Relaxed structures: SnGeSi10

In SnGeSi10, one Si atom in 40 (site 9 of 10) was replaced by C, Al or As. All runs used one cell of 48 atoms, in which the atoms and the lattice relaxed.

SnGeSi10 (P3m1), relaxed in r2SCAN+SOC:
{"group": "P3m1", "cell": {"a": 3.926, "c": 19.268}, "sites": [["Ge", "1b", "1/3", "2/3", 0.9102], ["Si", "1a", 0, 0, 0.0739], ["Si", "1a", 0, 0, 0.5848], ["Si", "1a", 0, 0, 0.7073], ["Si", "1b", "1/3", "2/3", 0.0352], ["Si", "1b", "1/3", "2/3", 0.423], ["Si", "1b", "1/3", "2/3", 0.5455], ["Si", "1c", "2/3", "1/3", 0.2625], ["Si", "1c", "2/3", "1/3", 0.3839], ["Si", "1c", "2/3", "1/3", 0.7466], ["Si", "1c", "2/3", "1/3", 0.8686], ["Sn", "1a", 0, 0, 0.2085]]}

SnGeSi10 (P3m1), relaxed in PBE0:
{"group": "P3m1", "cell": {"a": 3.919, "c": 19.265}, "sites": [["Ge", "1c", "2/3", "1/3", 0.9103], ["Si", "1a", 0, 0, 0.2624], ["Si", "1a", 0, 0, 0.3838], ["Si", "1a", 0, 0, 0.7465], ["Si", "1a", 0, 0, 0.8685], ["Si", "1b", "1/3", "2/3", 0.0742], ["Si", "1b", "1/3", "2/3", 0.5848], ["Si", "1b", "1/3", "2/3", 0.7072], ["Si", "1c", "2/3", "1/3", 0.0353], ["Si", "1c", "2/3", "1/3", 0.423], ["Si", "1c", "2/3", "1/3", 0.5454], ["Sn", "1b", "1/3", "2/3", 0.2086]]}

C substituting for Si (site 9 of 10) in SnGeSi10 (P3m1), 1 in 40, relaxed in r2SCAN:
{"group": "P3m1", "cell": {"a": 7.784, "c": 19.15}, "sites": [["C", "1a", 0, 0, 0.9656], ["Ge", "1a", 0, 0, 0.0751], ["Ge", "3d", 0.0008, 0.5004, 0.089], ["Si", "1a", 0, 0, 0.454], ["Si", "1a", 0, 0, 0.5765], ["Si", "1b", "1/3", "2/3", 0.2884], ["Si", "1b", "1/3", "2/3", 0.4131], ["Si", "1b", "1/3", "2/3", 0.928], ["Si", "1c", "2/3", "1/3", 0.1303], ["Si", "1c", "2/3", "1/3", 0.2523], ["Si", "1c", "2/3", "1/3", 0.6215], ["Si", "1c", "2/3", "1/3", 0.7462], ["Si", "3d", 0.1638, 0.3276, 0.127], ["Si", "3d", 0.1646, 0.3293, 0.2501], ["Si", "3d", 0.1664, 0.3328, 0.7374], ["Si", "3d", 0.1666, 0.3333, 0.6161], ["Si", "3d", 0.2933, 0.1467, 0.9327], ["Si", "3d", 0.3331, 0.1665, 0.2915], ["Si", "3d", 0.3332, 0.1666, 0.4142], ["Si", "3d", 0.5003, 0.0005, 0.9648], ["Si", "3d", 0.5003, 0.0006, 0.4542], ["Si", "3d", 0.5009, 0.0018, 0.5776], ["Sn", "1b", "1/3", "2/3", 0.7932], ["Sn", "3d", 0.3246, 0.1623, 0.7973]]}

C substituting for Si (site 9 of 10) in SnGeSi10 (P3m1), 1 in 40, relaxed in PBEsol:
{"group": "P3m1", "cell": {"a": 7.765, "c": 19.103}, "sites": [["C", "1a", 0, 0, 0.9656], ["Ge", "1a", 0, 0, 0.0746], ["Ge", "3d", 0.0007, 0.5004, 0.0889], ["Si", "1a", 0, 0, 0.4538], ["Si", "1a", 0, 0, 0.5764], ["Si", "1b", "1/3", "2/3", 0.2881], ["Si", "1b", "1/3", "2/3", 0.413], ["Si", "1b", "1/3", "2/3", 0.9283], ["Si", "1c", "2/3", "1/3", 0.1304], ["Si", "1c", "2/3", "1/3", 0.2524], ["Si", "1c", "2/3", "1/3", 0.6222], ["Si", "1c", "2/3", "1/3", 0.7471], ["Si", "3d", 0.1635, 0.327, 0.1269], ["Si", "3d", 0.1645, 0.329, 0.25], ["Si", "3d", 0.1665, 0.3331, 0.7371], ["Si", "3d", 0.1667, 0.3334, 0.6157], ["Si", "3d", 0.2912, 0.1456, 0.933], ["Si", "3d", 0.3331, 0.1666, 0.2915], ["Si", "3d", 0.3332, 0.1666, 0.4142], ["Si", "3d", 0.5003, 0.0007, 0.4542], ["Si", "3d", 0.5008, 0.0015, 0.9644], ["Si", "3d", 0.5012, 0.0023, 0.5776], ["Sn", "1b", "1/3", "2/3", 0.7937], ["Sn", "3d", 0.3235, 0.1617, 0.7978]]}

C substituting for Si (site 9 of 10) in SnGeSi10 (P3m1), 1 in 40, relaxed in r2SCAN+SOC:
{"group": "P3m1", "cell": {"a": 7.786, "c": 19.143}, "sites": [["C", "1a", 0, 0, 0.9655], ["Ge", "1a", 0, 0, 0.0751], ["Ge", "3d", 0.0008, 0.5004, 0.0891], ["Si", "1a", 0, 0, 0.454], ["Si", "1a", 0, 0, 0.5766], ["Si", "1b", "1/3", "2/3", 0.2886], ["Si", "1b", "1/3", "2/3", 0.4133], ["Si", "1b", "1/3", "2/3", 0.9275], ["Si", "1c", "2/3", "1/3", 0.1303], ["Si", "1c", "2/3", "1/3", 0.2524], ["Si", "1c", "2/3", "1/3", 0.6218], ["Si", "1c", "2/3", "1/3", 0.7466], ["Si", "3d", 0.0002, 0.5001, 0.9648], ["Si", "3d", 0.1638, 0.3276, 0.1271], ["Si", "3d", 0.1646, 0.3293, 0.2502], ["Si", "3d", 0.1665, 0.333, 0.7374], ["Si", "3d", 0.1666, 0.3333, 0.6161], ["Si", "3d", 0.2934, 0.1467, 0.9322], ["Si", "3d", 0.3331, 0.1666, 0.2916], ["Si", "3d", 0.3332, 0.1666, 0.4143], ["Si", "3d", 0.5003, 0.0007, 0.4544], ["Si", "3d", 0.5009, 0.0018, 0.5778], ["Sn", "1b", "1/3", "2/3", 0.7928], ["Sn", "3d", 0.3242, 0.1621, 0.7968]]}

Al substituting for Si (site 9 of 10) in SnGeSi10 (P3m1), 1 in 40, relaxed in r2SCAN:
{"group": "P3m1", "cell": {"a": 7.844, "c": 19.373}, "sites": [["Al", "1a", 0, 0, 0.9659], ["Ge", "1a", 0, 0, 0.0924], ["Ge", "3d", 0.0007, 0.5004, 0.0899], ["Si", "1a", 0, 0, 0.4538], ["Si", "1a", 0, 0, 0.5758], ["Si", "1b", "1/3", "2/3", 0.294], ["Si", "1b", "1/3", "2/3", 0.4152], ["Si", "1b", "1/3", "2/3", 0.928], ["Si", "1c", "2/3", "1/3", 0.1312], ["Si", "1c", "2/3", "1/3", 0.253], ["Si", "1c", "2/3", "1/3", 0.6136], ["Si", "1c", "2/3", "1/3", 0.7334], ["Si", "3d", 0.0001, 0.5001, 0.4539], ["Si", "3d", 0.0006, 0.5003, 0.5756], ["Si", "3d", 0.1662, 0.3324, 0.7364], ["Si", "3d", 0.1663, 0.3326, 0.1326], ["Si", "3d", 0.1666, 0.3333, 0.6155], ["Si", "3d", 0.1677, 0.3354, 0.2539], ["Si", "3d", 0.3332, 0.1666, 0.2924], ["Si", "3d", 0.3335, 0.1667, 0.4144], ["Si", "3d", 0.3381, 0.169, 0.9267], ["Si", "3d", 0.5016, 0.0031, 0.9648], ["Sn", "1b", "1/3", "2/3", 0.7938], ["Sn", "3d", 0.3371, 0.1686, 0.7938]]}

Al substituting for Si (site 9 of 10) in SnGeSi10 (P3m1), 1 in 40, relaxed in PBEsol:
{"group": "P3m1", "cell": {"a": 7.826, "c": 19.332}, "sites": [["Al", "1a", 0, 0, 0.966], ["Ge", "1a", 0, 0, 0.0926], ["Ge", "3d", 0.0008, 0.5004, 0.0899], ["Si", "1a", 0, 0, 0.4536], ["Si", "1a", 0, 0, 0.5757], ["Si", "1b", "1/3", "2/3", 0.2942], ["Si", "1b", "1/3", "2/3", 0.4153], ["Si", "1b", "1/3", "2/3", 0.9281], ["Si", "1c", "2/3", "1/3", 0.1312], ["Si", "1c", "2/3", "1/3", 0.2531], ["Si", "1c", "2/3", "1/3", 0.6132], ["Si", "1c", "2/3", "1/3", 0.7331], ["Si", "3d", 0.0001, 0.5, 0.4538], ["Si", "3d", 0.0007, 0.5003, 0.5755], ["Si", "3d", 0.1661, 0.3323, 0.7363], ["Si", "3d", 0.1664, 0.3328, 0.1328], ["Si", "3d", 0.1666, 0.3332, 0.6153], ["Si", "3d", 0.1678, 0.3356, 0.2541], ["Si", "3d", 0.3332, 0.1666, 0.2923], ["Si", "3d", 0.3335, 0.1667, 0.4144], ["Si", "3d", 0.3379, 0.1689, 0.9268], ["Si", "3d", 0.5016, 0.0031, 0.9648], ["Sn", "1b", "1/3", "2/3", 0.794], ["Sn", "3d", 0.3375, 0.1687, 0.794]]}

Al substituting for Si (site 9 of 10) in SnGeSi10 (P3m1), 1 in 40, relaxed in r2SCAN+SOC:
{"group": "P3m1", "cell": {"a": 7.844, "c": 19.369}, "sites": [["Al", "1a", 0, 0, 0.9659], ["Ge", "1a", 0, 0, 0.0924], ["Ge", "3d", 0.0007, 0.5004, 0.0899], ["Si", "1a", 0, 0, 0.4538], ["Si", "1a", 0, 0, 0.5758], ["Si", "1b", "1/3", "2/3", 0.294], ["Si", "1b", "1/3", "2/3", 0.4152], ["Si", "1b", "1/3", "2/3", 0.9279], ["Si", "1c", "2/3", "1/3", 0.1311], ["Si", "1c", "2/3", "1/3", 0.253], ["Si", "1c", "2/3", "1/3", 0.6137], ["Si", "1c", "2/3", "1/3", 0.7335], ["Si", "3d", 0.0001, 0.5001, 0.4539], ["Si", "3d", 0.0006, 0.5003, 0.5756], ["Si", "3d", 0.1662, 0.3324, 0.7365], ["Si", "3d", 0.1663, 0.3326, 0.1326], ["Si", "3d", 0.1666, 0.3333, 0.6156], ["Si", "3d", 0.1677, 0.3354, 0.2539], ["Si", "3d", 0.3332, 0.1666, 0.2924], ["Si", "3d", 0.3335, 0.1667, 0.4144], ["Si", "3d", 0.338, 0.169, 0.9267], ["Si", "3d", 0.5016, 0.0032, 0.9648], ["Sn", "1b", "1/3", "2/3", 0.7937], ["Sn", "3d", 0.3371, 0.1685, 0.7937]]}

Al substituting for Si (site 9 of 10) in SnGeSi10 (P3m1), 1 in 40, relaxed in HSE06:
{"group": "P3m1", "cell": {"a": 7.834, "c": 19.382}, "sites": [["Al", "1a", 0, 0, 0.9659], ["Ge", "1a", 0, 0, 0.0925], ["Ge", "3d", 0.0008, 0.5004, 0.0899], ["Si", "1a", 0, 0, 0.4538], ["Si", "1a", 0, 0, 0.5758], ["Si", "1b", "1/3", "2/3", 0.2941], ["Si", "1b", "1/3", "2/3", 0.4152], ["Si", "1b", "1/3", "2/3", 0.9279], ["Si", "1c", "2/3", "1/3", 0.1312], ["Si", "1c", "2/3", "1/3", 0.2531], ["Si", "1c", "2/3", "1/3", 0.6135], ["Si", "1c", "2/3", "1/3", 0.7332], ["Si", "3d", 0.0001, 0.5001, 0.4539], ["Si", "3d", 0.0006, 0.5003, 0.5755], ["Si", "3d", 0.1662, 0.3323, 0.7363], ["Si", "3d", 0.1664, 0.3327, 0.1327], ["Si", "3d", 0.1666, 0.3332, 0.6155], ["Si", "3d", 0.1677, 0.3354, 0.254], ["Si", "3d", 0.3333, 0.1666, 0.2925], ["Si", "3d", 0.3335, 0.1667, 0.4144], ["Si", "3d", 0.338, 0.169, 0.9267], ["Si", "3d", 0.5016, 0.0032, 0.9647], ["Sn", "1b", "1/3", "2/3", 0.7939], ["Sn", "3d", 0.3373, 0.1687, 0.7939]]}

As substituting for Si (site 9 of 10) in SnGeSi10 (P3m1), 1 in 40, relaxed in r2SCAN:
{"group": "P3m1", "cell": {"a": 7.865, "c": 19.251}, "sites": [["As", "1a", 0, 0, 0.9646], ["Ge", "1a", 0, 0, 0.0943], ["Ge", "3d", 0.5003, 0.0006, 0.0902], ["Si", "1a", 0, 0, 0.4543], ["Si", "1a", 0, 0, 0.5769], ["Si", "1b", "1/3", "2/3", 0.2925], ["Si", "1b", "1/3", "2/3", 0.4151], ["Si", "1b", "1/3", "2/3", 0.9266], ["Si", "1c", "2/3", "1/3", 0.1319], ["Si", "1c", "2/3", "1/3", 0.2539], ["Si", "1c", "2/3", "1/3", 0.6151], ["Si", "1c", "2/3", "1/3", 0.7366], ["Si", "3d", 0.0002, 0.5001, 0.4541], ["Si", "3d", 0.0003, 0.5002, 0.5766], ["Si", "3d", 0.0009, 0.5004, 0.9655], ["Si", "3d", 0.1665, 0.333, 0.2538], ["Si", "3d", 0.1667, 0.3334, 0.6159], ["Si", "3d", 0.1669, 0.3338, 0.7375], ["Si", "3d", 0.1678, 0.3356, 0.1316], ["Si", "3d", 0.3333, 0.1666, 0.4152], ["Si", "3d", 0.3334, 0.1667, 0.2926], ["Si", "3d", 0.3463, 0.1732, 0.925], ["Sn", "1b", "1/3", "2/3", 0.7918], ["Sn", "3d", 0.334, 0.167, 0.7909]]}

As substituting for Si (site 9 of 10) in SnGeSi10 (P3m1), 1 in 40, relaxed in PBEsol:
{"group": "P3m1", "cell": {"a": 7.845, "c": 19.206}, "sites": [["As", "1a", 0, 0, 0.9648], ["Ge", "1a", 0, 0, 0.0948], ["Ge", "3d", 0.5003, 0.0007, 0.0904], ["Si", "1a", 0, 0, 0.454], ["Si", "1a", 0, 0, 0.5767], ["Si", "1b", "1/3", "2/3", 0.2926], ["Si", "1b", "1/3", "2/3", 0.4151], ["Si", "1b", "1/3", "2/3", 0.9268], ["Si", "1c", "2/3", "1/3", 0.1322], ["Si", "1c", "2/3", "1/3", 0.2542], ["Si", "1c", "2/3", "1/3", 0.6146], ["Si", "1c", "2/3", "1/3", 0.7363], ["Si", "3d", 0.0001, 0.5001, 0.4538], ["Si", "3d", 0.0004, 0.5002, 0.5763], ["Si", "3d", 0.0012, 0.5006, 0.9656], ["Si", "3d", 0.1665, 0.333, 0.2541], ["Si", "3d", 0.1667, 0.3334, 0.6153], ["Si", "3d", 0.167, 0.3339, 0.737], ["Si", "3d", 0.1679, 0.3359, 0.1319], ["Si", "3d", 0.3333, 0.1667, 0.4152], ["Si", "3d", 0.3334, 0.1667, 0.2926], ["Si", "3d", 0.3459, 0.173, 0.9252], ["Sn", "1b", "1/3", "2/3", 0.7922], ["Sn", "3d", 0.3337, 0.1669, 0.7911]]}

As substituting for Si (site 9 of 10) in SnGeSi10 (P3m1), 1 in 40, relaxed in r2SCAN+SOC:
{"group": "P3m1", "cell": {"a": 7.864, "c": 19.249}, "sites": [["As", "1a", 0, 0, 0.9645], ["Ge", "1a", 0, 0, 0.0942], ["Ge", "3d", 0.5003, 0.0006, 0.0901], ["Si", "1a", 0, 0, 0.4543], ["Si", "1a", 0, 0, 0.5769], ["Si", "1b", "1/3", "2/3", 0.2925], ["Si", "1b", "1/3", "2/3", 0.4151], ["Si", "1b", "1/3", "2/3", 0.9266], ["Si", "1c", "2/3", "1/3", 0.1319], ["Si", "1c", "2/3", "1/3", 0.2539], ["Si", "1c", "2/3", "1/3", 0.6151], ["Si", "1c", "2/3", "1/3", 0.7366], ["Si", "3d", 0.0002, 0.5001, 0.4541], ["Si", "3d", 0.0003, 0.5002, 0.5766], ["Si", "3d", 0.0009, 0.5004, 0.9655], ["Si", "3d", 0.1665, 0.333, 0.2538], ["Si", "3d", 0.1667, 0.3334, 0.6159], ["Si", "3d", 0.1669, 0.3338, 0.7375], ["Si", "3d", 0.1678, 0.3356, 0.1316], ["Si", "3d", 0.3333, 0.1666, 0.4152], ["Si", "3d", 0.3334, 0.1667, 0.2926], ["Si", "3d", 0.3463, 0.1732, 0.925], ["Sn", "1b", "1/3", "2/3", 0.7918], ["Sn", "3d", 0.334, 0.167, 0.7909]]}

As substituting for Si (site 9 of 10) in SnGeSi10 (P3m1), 1 in 40, relaxed in HSE06:
{"group": "P3m1", "cell": {"a": 7.851, "c": 19.272}, "sites": [["As", "1a", 0, 0, 0.964], ["Ge", "1a", 0, 0, 0.0938], ["Ge", "3d", 0.5004, 0.0008, 0.0901], ["Si", "1a", 0, 0, 0.4543], ["Si", "1a", 0, 0, 0.5769], ["Si", "1b", "1/3", "2/3", 0.2926], ["Si", "1b", "1/3", "2/3", 0.4151], ["Si", "1b", "1/3", "2/3", 0.9261], ["Si", "1c", "2/3", "1/3", 0.1319], ["Si", "1c", "2/3", "1/3", 0.254], ["Si", "1c", "2/3", "1/3", 0.6152], ["Si", "1c", "2/3", "1/3", 0.7368], ["Si", "3d", 0.0002, 0.5001, 0.5767], ["Si", "3d", 0.0007, 0.5003, 0.9655], ["Si", "3d", 0.1665, 0.333, 0.2539], ["Si", "3d", 0.1668, 0.3337, 0.6159], ["Si", "3d", 0.167, 0.334, 0.7374], ["Si", "3d", 0.1681, 0.3363, 0.1318], ["Si", "3d", 0.3329, 0.1665, 0.2929], ["Si", "3d", 0.3333, 0.1666, 0.4153], ["Si", "3d", 0.3459, 0.173, 0.9246], ["Si", "3d", 0.5001, 0.0003, 0.4544], ["Sn", "1b", "1/3", "2/3", 0.7916], ["Sn", "3d", 0.3334, 0.1667, 0.7907]]}
